Relaxed structures: Cd4Hf3SnO12

A uniaxial stress strained Cd4Hf3SnO12 along [001]. Positive strain is tensile. Indices refer to the conventional cell of the ordered crystal (P-1). The atoms and the rest of the lattice relaxed, so that the only stress is the imposed one.

Cd4Hf3SnO12 (P-1), -3% uniaxial strain along [001], relaxed in r2SCAN (VASP):
{"group": "P-1", "cell": {"a": 5.534, "b": 5.699, "c": 7.71, "alpha": 89.87, "beta": 89.95, "gamma": 89.91}, "sites": [["Cd", "2i", 0.012, 0.5463, 0.7497], ["Cd", "2i", 0.4871, 0.047, 0.7487], ["Hf", "1a", 0, 0, 0], ["Hf", "1e", 0.5, 0.5, 0], ["Hf", "1h", 0.5, 0.5, 0.5], ["O", "2i", 0.1165, 0.048, 0.2515], ["O", "2i", 0.1955, 0.3011, 0.9424], ["O", "2i", 0.1988, 0.2972, 0.5602], ["O", "2i", 0.3008, 0.7988, 0.56], ["O", "2i", 0.3049, 0.8022, 0.9427], ["O", "2i", 0.3844, 0.5448, 0.2502], ["Sn", "1b", 0, 0, 0.5]]}

Cd4Hf3SnO12 (P-1), -3% uniaxial strain along [001], relaxed in PBEsol (VASP):
{"group": "P-1", "cell": {"a": 5.518, "b": 5.689, "c": 7.698, "alpha": 89.88, "beta": 89.93, "gamma": 89.87}, "sites": [["Cd", "2i", 0.0128, 0.5469, 0.7501], ["Cd", "2i", 0.486, 0.0483, 0.749], ["Hf", "1a", 0, 0, 0], ["Hf", "1e", 0.5, 0.5, 0], ["Hf", "1h", 0.5, 0.5, 0.5], ["O", "2i", 0.1192, 0.05, 0.2512], ["O", "2i", 0.1948, 0.3015, 0.9417], ["O", "2i", 0.1988, 0.2979, 0.5619], ["O", "2i", 0.3018, 0.7991, 0.5616], ["O", "2i", 0.3058, 0.8029, 0.9422], ["O", "2i", 0.3824, 0.5455, 0.2502], ["Sn", "1b", 0, 0, 0.5]]}

Cd4Hf3SnO12 (P-1), -1.5% uniaxial strain along [001], relaxed in r2SCAN (VASP):
{"group": "P-1", "cell": {"a": 5.515, "b": 5.674, "c": 7.829, "alpha": 89.87, "beta": 89.98, "gamma": 89.91}, "sites": [["Cd", "2i", 0.0108, 0.5454, 0.7496], ["Cd", "2i", 0.4879, 0.0463, 0.7489], ["Hf", "1a", 0, 0, 0], ["Hf", "1e", 0.5, 0.5, 0], ["Hf", "1h", 0.5, 0.5, 0.5], ["O", "2i", 0.1128, 0.0478, 0.2512], ["O", "2i", 0.1933, 0.3032, 0.9429], ["O", "2i", 0.1964, 0.2992, 0.5594], ["O", "2i", 0.3028, 0.8008, 0.5593], ["O", "2i", 0.307, 0.8041, 0.9434], ["O", "2i", 0.3891, 0.5444, 0.2502], ["Sn", "1b", 0, 0, 0.5]]}

Cd4Hf3SnO12 (P-1), -1.5% uniaxial strain along [001], relaxed in PBEsol (VASP):
{"group": "P-1", "cell": {"a": 5.499, "b": 5.662, "c": 7.817, "alpha": 89.88, "beta": 89.96, "gamma": 89.87}, "sites": [["Cd", "2i", 0.0111, 0.546, 0.7501], ["Cd", "2i", 0.4871, 0.0475, 0.7492], ["Hf", "1a", 0, 0, 0], ["Hf", "1e", 0.5, 0.5, 0], ["Hf", "1h", 0.5, 0.5, 0.5], ["O", "2i", 0.1149, 0.0498, 0.2508], ["O", "2i", 0.1923, 0.304, 0.9422], ["O", "2i", 0.1959, 0.3004, 0.5608], ["O", "2i", 0.3042, 0.8015, 0.5608], ["O", "2i", 0.3082, 0.8052, 0.943], ["O", "2i", 0.3876, 0.5453, 0.2502], ["Sn", "1b", 0, 0, 0.5]]}

Cd4Hf3SnO12 (P-1), +1.5% uniaxial strain along [001], relaxed in r2SCAN (VASP):
{"group": "P-1", "cell": {"a": 5.477, "b": 5.627, "c": 8.068, "alpha": 90.13, "beta": 90.01, "gamma": 90.09}, "sites": [["Cd", "2i", 0.0091, 0.4564, 0.7496], ["Cd", "2i", 0.4889, 0.9555, 0.7493], ["Hf", "1a", 0, 0, 0], ["Hf", "1e", 0.5, 0.5, 0], ["Hf", "1h", 0.5, 0.5, 0.5], ["O", "2i", 0.1066, 0.9523, 0.2505], ["O", "2i", 0.1895, 0.6932, 0.9435], ["O", "2i", 0.1921, 0.6973, 0.5579], ["O", "2i", 0.3062, 0.1957, 0.5583], ["O", "2i", 0.3108, 0.1925, 0.9444], ["O", "2i", 0.3967, 0.4561, 0.2504], ["Sn", "1b", 0, 0, 0.5]]}

Cd4Hf3SnO12 (P-1), +1.5% uniaxial strain along [001], relaxed in PBEsol (VASP):
{"group": "P-1", "cell": {"a": 5.462, "b": 5.613, "c": 8.055, "alpha": 90.11, "beta": 90.01, "gamma": 90.12}, "sites": [["Cd", "2i", 0.0086, 0.456, 0.75], ["Cd", "2i", 0.4887, 0.9544, 0.7497], ["Hf", "1a", 0, 0, 0], ["Hf", "1e", 0.5, 0.5, 0], ["Hf", "1h", 0.5, 0.5, 0.5], ["O", "2i", 0.1081, 0.9502, 0.25], ["O", "2i", 0.188, 0.6918, 0.943], ["O", "2i", 0.1909, 0.6954, 0.5591], ["O", "2i", 0.3083, 0.1944, 0.5597], ["O", "2i", 0.3125, 0.191, 0.9442], ["O", "2i", 0.3962, 0.455, 0.2503], ["Sn", "1b", 0, 0, 0.5]]}

Cd4Hf3SnO12 (P-1), +3% uniaxial strain along [001], relaxed in r2SCAN (VASP):
{"group": "P-1", "cell": {"a": 5.457, "b": 5.605, "c": 8.187, "alpha": 90.13, "beta": 90.03, "gamma": 90.09}, "sites": [["Cd", "2i", 0.0085, 0.4574, 0.7495], ["Cd", "2i", 0.4892, 0.9565, 0.7495], ["Hf", "1a", 0, 0, 0], ["Hf", "1e", 0.5, 0.5, 0], ["Hf", "1h", 0.5, 0.5, 0.5], ["O", "2i", 0.1041, 0.9521, 0.2501], ["O", "2i", 0.1878, 0.6916, 0.9437], ["O", "2i", 0.1902, 0.6958, 0.5573], ["O", "2i", 0.3078, 0.1941, 0.5579], ["O", "2i", 0.3125, 0.191, 0.9449], ["O", "2i", 0.3998, 0.456, 0.2505], ["Sn", "1b", 0, 0, 0.5]]}

Cd4Hf3SnO12 (P-1), +3% uniaxial strain along [001], relaxed in PBEsol (VASP):
{"group": "P-1", "cell": {"a": 5.443, "b": 5.59, "c": 8.174, "alpha": 90.1, "beta": 90.03, "gamma": 90.12}, "sites": [["Cd", "2i", 0.0078, 0.4571, 0.75], ["Cd", "2i", 0.4892, 0.9555, 0.75], ["Hf", "1a", 0, 0, 0], ["Hf", "1e", 0.5, 0.5, 0], ["Hf", "1h", 0.5, 0.5, 0.5], ["O", "2i", 0.1054, 0.9501, 0.2495], ["O", "2i", 0.1863, 0.6902, 0.9431], ["O", "2i", 0.1888, 0.6937, 0.5583], ["O", "2i", 0.31, 0.1927, 0.5593], ["O", "2i", 0.3142, 0.1895, 0.9446], ["O", "2i", 0.3995, 0.455, 0.2504], ["Sn", "1b", 0, 0, 0.5]]}

Cd4Hf3SnO12 (P-1), +3% uniaxial strain along [001], other dimensions held, relaxed in r2SCAN (VASP):
{"group": "P-1", "cell": {"a": 5.496, "b": 5.65, "c": 8.187, "alpha": 89.86, "beta": 90.0, "gamma": 89.91}, "sites": [["Cd", "2i", 0.0088, 0.5416, 0.7496], ["Cd", "2i", 0.4889, 0.0423, 0.7493], ["Hf", "1a", 0, 0, 0], ["Hf", "1e", 0.5, 0.5, 0], ["Hf", "1h", 0.5, 0.5, 0.5], ["O", "2i", 0.1052, 0.0474, 0.2501], ["O", "2i", 0.1904, 0.306, 0.9438], ["O", "2i", 0.1929, 0.302, 0.5575], ["O", "2i", 0.3055, 0.8035, 0.5579], ["O", "2i", 0.3098, 0.8066, 0.9448], ["O", "2i", 0.3986, 0.5434, 0.2505], ["Sn", "1b", 0, 0, 0.5]]}

Cd4Hf3SnO12 (P-1), +3% uniaxial strain along [001], other dimensions held, relaxed in PBEsol (VASP):
{"group": "P-1", "cell": {"a": 5.481, "b": 5.637, "c": 8.174, "alpha": 89.88, "beta": 89.99, "gamma": 89.87}, "sites": [["Cd", "2i", 0.0076, 0.5417, 0.7502], ["Cd", "2i", 0.4892, 0.0432, 0.75], ["Hf", "1a", 0, 0, 0], ["Hf", "1e", 0.5, 0.5, 0], ["Hf", "1h", 0.5, 0.5, 0.5], ["O", "2i", 0.106, 0.05, 0.2495], ["O", "2i", 0.1883, 0.308, 0.9435], ["O", "2i", 0.1908, 0.3046, 0.5584], ["O", "2i", 0.3083, 0.8055, 0.5591], ["O", "2i", 0.3122, 0.8087, 0.945], ["O", "2i", 0.3991, 0.5447, 0.2504], ["Sn", "1b", 0, 0, 0.5]]}
